Computed properties of Mg3Se2Te (Imm2)

Mg3Se2Te was built from Zn3Se2Te (Imm2; itself made from ZnSe by substitution) by replacing Zn by Mg.

Method
r2SCAN: meta-GGA DFT (our DFT code), gave the structure
HSE06: hybrid DFT (our DFT code), relaxed for itself
PBEsol: plane-wave DFT (our DFT code), relaxed for itself

Computing times, on virtual CPUs of a shared AMD EPYC server
Method | k-points | One run
r2SCAN (our DFT code) | 6×6×6 | 68 s on 1 CPU
PBEsol (our DFT code) | 6×6×6 | 44 s on 1 CPU
MS2 (GPAW) | 6×6×6 | not given
DD-r2SCANH (our DFT code) | 4×4×4 | 76 s on 2 CPUs
HSE06 (our DFT code) | 4×4×4 | 75 s on 2 CPUs
One run is the wall time to compute the 6-atom cell from scratch, at fixed geometry with those k-points, plus any analysis of its bands, orbitals and charges, which differs between methods. One run of DD-r2SCANH (our DFT code) leaves out the run for its permittivity. Semilocal runs correct the energies, forces and stresses of HSE06 (our DFT code) for a coarse k-mesh, and a single run's time leaves them out.

Spin-orbit coupling is left out of the properties listed below, though the crystal holds Te. The HSE06 k-mesh is coarse, which can put its gap about 0.05 eV off.

Properties
Band gap (eV): r2SCAN gives 2.69, HSE06 gives 2.92, PBEsol gives 1.95
Formation energy (eV/atom): r2SCAN gives −1.319, HSE06 gives −1.277, PBEsol gives −1.075
Volume per atom (Å³): r2SCAN gives 28.59, HSE06 gives 28.64, PBEsol gives 28.37
Mean static permittivity: r2SCAN gives 7.0, PBEsol gives 7.6
Bulk modulus (GPa): HSE06 gives 44, PBEsol gives 43
Harmonic-mean electron mass (m_e): r2SCAN gives 0.209, HSE06 gives 0.198, PBEsol gives 0.178

In r2SCAN the gap is indirect; the valence edge is mainly Te p; the conduction edge is mainly Mg s and Se s. The hybrid DD-r2SCANH in our DFT code disagrees on the band gap, giving 3.78 eV.

Stability
At 0 K, r2SCAN finds no imaginary vibration at the zone centre.

Structure
The crystal is orthorhombic (Imm2). Its primitive cell in fractional coordinates:
a, b, c = 4.329, 6.1, 7.496 Å; α, β, γ = 65.99°, 106.78°, 90°
Mg 0.3236 0.6625 0.6473
Mg 0 0.0282 0
Mg 0.6764 0.3098 0.3527
Se 0.1691 0.0823 0.3382
Se 0.8309 0.4205 0.6618
Te 0.5 0.7467 0